Computed properties of Cd3PbS2Te2 (R3m)

This crystal was built from Cd3HgS2Te2 (R3m; itself made from CdS by substitution) by replacing Hg by Pb.

Method
Structure relaxed by r2SCAN in our DFT code. Relaxed separately: the hybrid HSE06 (our DFT code) and PBEsol (our DFT code).

Computing times, on virtual CPUs of a shared AMD EPYC server
Method | k-points | One run
r2SCAN (our DFT code) | 7×7×7 | 2 min on 1 CPU
PBEsol (our DFT code) | 7×7×7 | 77 s on 1 CPU
MS0 (VASP) | 7×7×7 | not given
r2SCAN+rVV10 (our DFT code) | 7×7×7 | 58 s on 2 CPUs
HSE06 (our DFT code) | 4×4×4 | 99 s on 2 CPUs
HISS+SOC (our DFT code) | 4×4×4 | 4.1 min on 8 CPUs
One run is the wall time to compute the 8-atom cell from scratch, at fixed geometry with those k-points, plus any analysis of its bands, orbitals and charges, which differs between methods. Semilocal runs correct the energies, forces and stresses of HSE06 (our DFT code) and HISS+SOC (our DFT code) for a coarse k-mesh, and a single run's time leaves them out.

A machine-learned potential finds that this structure, once disturbed, distorts and gains at least 39 meV per atom. Spin-orbit coupling is left out of the properties listed below, though the crystal holds Pb and Te. The formation energy's elemental references include the S8 molecule. The HSE06 k-mesh is coarse, which can put its gap about 0.1 eV off.

Properties
Property | Method and value
Band gap (eV) | r2SCAN gives 0.69, HSE06 gives 1.09, PBEsol gives 0.30
Formation energy (eV/atom) | r2SCAN gives −0.551, HSE06 gives −0.532, PBEsol gives −0.377
Volume per atom (Å³) | r2SCAN gives 32.07, HSE06 gives 32.18, PBEsol gives 31.08
Harmonic-mean electron mass (m_e) | r2SCAN gives 0.209, HSE06 gives 0.220, PBEsol gives 0.153
Harmonic-mean hole mass (m_e) | r2SCAN gives 0.35, HSE06 gives 0.36, PBEsol gives 0.27

In r2SCAN the gap is direct; the valence edge is mainly Te p.

Stability
At 0 K, r2SCAN finds a vibration that is very soft or unstable.

Structure
The crystal is trigonal (R3m). Its primitive cell in fractional coordinates:
a, b, c = 4.359, 4.359, 15.793 Å; α, β, γ = 90°, 97.93°, 120°
S 0.858 0.929 0.7869
S 0.8799 0.44 0.3199
Cd 0.4947 0.2473 0.742
Cd 0.9902 0.4951 0.4853
Cd 0.5201 0.76 0.2801
Te 0.3717 0.1859 0.5576
Te 0.3961 0.6981 0.0942
Pb 0.9893 0.9947 0.984